Crystal record: GaB4As3PSb (P1)

GaB4As3PSb was built from GaB4P4Sb (I-4; itself made from BP by substitution) by replacing 75% of the P by As in an ordered pattern.

HSE06: hybrid DFT (VASP), gave the structure
r2SCAN: meta-GGA DFT (VASP), relaxed for itself
PET-OMAD-S: machine-learned potential, relaxed for itself

Computing times, on virtual CPUs of a shared Intel Xeon server
Method | k-points | One run
HSE06 (VASP) | 3×3×3 | not given
r2SCAN (VASP) | 6×6×6 | not given
GLLB-SC (GPAW) | 6×6×6 | 3.8 min on 4 CPUs
PET-OMAD-S | n/a | under 1 s on 1 CPU
One run is the wall time to compute the 10-atom cell from scratch, at fixed geometry with those k-points, plus any analysis of its bands, orbitals and charges, which differs between methods. Semilocal runs correct the energies, forces and stresses of HSE06 (VASP) for a coarse k-mesh, and a single run's time leaves them out.

Spin-orbit coupling is left out of the properties listed below, though the crystal holds Sb. The formation energy's elemental references include orthorhombic P. The HSE06 k-mesh is coarse, which can put its gap about 0.05 eV off.

The crystal is triclinic (P1). Its primitive cell in fractional coordinates:
a, b, c = 6.1, 6.085, 6.118 Å; α, β, γ = 99.56°, 100.01°, 131.45°
B 0.1279 0.725 0.809
B 0.6676 0.8567 0.5884
B 0.2788 0.0991 0.3995
B 0.9321 0.3236 0.1956
As 0.9987 0.6757 0.105
As 0.5718 0.8922 0.8969
As 0.1035 0.0022 0.6725
P 0.3266 0.4319 0.326
Ga 0.4935 0.4949 0.0092
Sb 0.7496 0.2488 0.4979

Band gap (eV): HSE06 gives 1.53, r2SCAN gives 1.11
Formation energy (eV/atom): HSE06 gives −0.073, r2SCAN gives −0.065, PET-OMAD-S gives 0.000
Volume per atom (Å³): HSE06 gives 15.50, r2SCAN gives 15.64, PET-OMAD-S gives 15.43
Bulk modulus (GPa): PET-OMAD-S gives 116
Harmonic-mean hole mass (m_e): HSE06 gives 0.23, r2SCAN gives 0.22

In HSE06 the gap is indirect; the valence edge is mainly B p and As p.

At 0 K, PET-OMAD-S finds no imaginary vibration in a supercell of 80 atoms.